Relaxed structures: Bi2S3O12

In Bi2S3O12, one Bi atom in 4 was replaced by Si or Sb. All runs used one cell of 34 atoms, in which the atoms and the lattice relaxed.

Bi2S3O12 (C2/c), relaxed in HSE06 (our DFT code):
{"group": "C2/c", "cell": {"a": 17.533, "b": 6.838, "c": 8.734, "beta": 102.19}, "sites": [["Bi", "8f", 0.1502, 0.1194, 0.5689], ["O", "8f", 0.027, 0.1572, 0.3893], ["O", "8f", 0.0654, 0.0922, 0.7299], ["O", "8f", 0.142, 0.4302, 0.6571], ["O", "8f", 0.1506, 0.2316, 0.0979], ["O", "8f", 0.1979, 0.3462, 0.3649], ["O", "8f", 0.2302, 0.0779, 0.826], ["S", "4e", 0, 0.0359, 0.25], ["S", "8f", 0.1886, 0.3909, 0.1957]]}

Bi2S3O12 (C2/c), relaxed in r2SCAN+D3(BJ)-ATM (our DFT code):
{"group": "C2/c", "cell": {"a": 17.355, "b": 6.79, "c": 8.279, "beta": 101.5}, "sites": [["Bi", "8f", 0.1498, 0.1033, 0.05], ["O", "8f", 0.0206, 0.1957, 0.901], ["O", "8f", 0.07, 0.0508, 0.2463], ["O", "8f", 0.1418, 0.4068, 0.167], ["O", "8f", 0.1511, 0.257, 0.5816], ["O", "8f", 0.1978, 0.3519, 0.87], ["O", "8f", 0.2287, 0.0536, 0.3267], ["S", "4e", 0, 0.0758, 0.75], ["S", "8f", 0.1885, 0.4107, 0.6927]]}

Bi2S3O12 (C2/c), relaxed in PBEsol0 (our DFT code):
{"group": "C2/c", "cell": {"a": 17.306, "b": 6.754, "c": 8.329, "beta": 101.42}, "sites": [["Bi", "8f", 0.1499, 0.1062, 0.5543], ["O", "8f", 0.0226, 0.1869, 0.3979], ["O", "8f", 0.0688, 0.0599, 0.7404], ["O", "8f", 0.1434, 0.41, 0.6651], ["O", "8f", 0.1524, 0.2518, 0.0881], ["O", "8f", 0.1989, 0.3529, 0.3703], ["O", "8f", 0.2279, 0.0576, 0.8254], ["S", "4e", 0, 0.0665, 0.25], ["S", "8f", 0.1898, 0.4077, 0.1949]]}

Bi2S3O12 (C2/c), relaxed in PBEsol+D3(BJ) (SIESTA):
{"group": "C2/c", "cell": {"a": 17.185, "b": 6.799, "c": 8.167, "beta": 101.96}, "sites": [["Bi", "8f", 0.1511, 0.0938, 0.5411], ["O", "8f", 0.0175, 0.2087, 0.4072], ["O", "8f", 0.0728, 0.0426, 0.7568], ["O", "8f", 0.138, 0.4002, 0.6709], ["O", "8f", 0.147, 0.2639, 0.0704], ["O", "8f", 0.1981, 0.3511, 0.3725], ["O", "8f", 0.2285, 0.0486, 0.83], ["S", "4e", 0, 0.0887, 0.25], ["S", "8f", 0.1859, 0.416, 0.189]]}
